Relaxed structures: CoNi3GeSi3

In CoNi3GeSi3, a fraction x of the Ni atoms was replaced by Ru. Every composition used one cell of 16 atoms with 6 of these sites, and the atoms and the lattice relaxed.

CoNi3GeSi3 (R3), relaxed in PBEsol:
{"group": "R3", "cell": {"a": 6.338, "c": 7.781}, "sites": [["Co", "3a", 0, 0, 0.8479], ["Ge", "3a", 0, 0, 0.1512], ["Ni", "9b", 0.0991, 0.6933, 0.0513], ["Si", "9b", 0.0417, 0.2681, 0.6156]]}

Co2Ni5RuGe2Si6 (P1), relaxed in r2SCAN:
16
Lattice="3.1831 5.5288 -0.0106 -3.199 5.5379 -0.0102 -3.1887 -1.8497 5.2369" pbc="T T T"
Ni 0.704 2.267 0.356
Ni -1.559 3.864 0.405
Ni 0.894 4.986 0.405
Ge -3.207 5.5 1.166
Co 0.015 7.401 1.381
Si -1.028 2.483 2.178
Si -0.603 5.158 2.219
Si -1.607 8.982 2.206
Ni -1.621 0.076 3.002
Ni -2.553 4.041 3.033
Ru -2.326 6.835 2.982
Ge -3.157 1.828 3.798
Co -0.014 3.728 4.085
Si -4.183 4.281 4.832
Si -1.621 5.294 4.833
Si -3.77 7.011 4.847

Co2Ni3Ru3Ge2Si6 (P1), relaxed in r2SCAN:
16
Lattice="3.2139 5.5689 0.0036 -3.2916 5.6139 0.0212 -3.2541 -1.8296 5.2981" pbc="T T T"
Ni 0.729 2.279 0.43
Ru -1.628 3.799 0.366
Ni 0.92 5.02 0.405
Ge -3.285 5.652 1.225
Co -0.155 7.451 1.464
Si -0.623 5.266 2.198
Si -1.056 2.485 2.297
Si -1.721 9.071 2.263
Ru -1.663 0.168 3.014
Ni -2.4 7.01 3.012
Ru -2.548 4.186 3.09
Ge -3.263 1.897 3.865
Co -0.05 3.716 4.178
Si -4.305 4.388 4.933
Si -3.909 7.136 4.89
Si -1.697 5.303 4.954

Co2NiRu5Ge2Si6 (P1), relaxed in r2SCAN:
16
Lattice="3.2728 5.6685 -0.0028 -3.2894 5.6781 0.0029 -3.283 -1.8863 5.4055" pbc="T T T"
Ru 0.811 2.327 0.378
Ru -1.679 3.859 0.376
Ni 0.914 5.193 0.393
Ge -3.295 5.665 1.245
Co -0.059 7.535 1.568
Si -0.598 5.349 2.22
Si -1.104 2.507 2.277
Si -1.638 9.18 2.269
Ru -1.684 0.049 3.034
Ru -2.514 4.221 3.141
Ru -2.432 7.108 3.075
Ge -3.276 1.934 3.972
Co 0.013 3.759 4.297
Si -4.315 4.377 4.998
Si -1.662 5.367 5.027
Si -3.879 7.252 4.973

CoRu3GeSi3 (R3), spin-polarized, relaxed in PBEsol:
{"group": "R3", "cell": {"a": 6.565, "c": 8.183}, "sites": [["Co", "3a", 0, 0, 0.8644], ["Ge", "3a", 0, 0, 0.1556], ["Ru", "9b", 0.0819, 0.6745, 0.0472], ["Si", "9b", 0.05, 0.2777, 0.6128]]}

CoRu3GeSi3 (R3), spin-polarized, relaxed in r2SCAN (doubtful):
{"group": "R3", "cell": {"a": 6.584, "c": 8.248}, "sites": [["Co", "3a", 0, 0, 0.8656], ["Ge", "3a", 0, 0, 0.1562], ["Ru", "9b", 0.0807, 0.6727, 0.0467], ["Si", "9b", 0.0499, 0.2763, 0.6127]]}
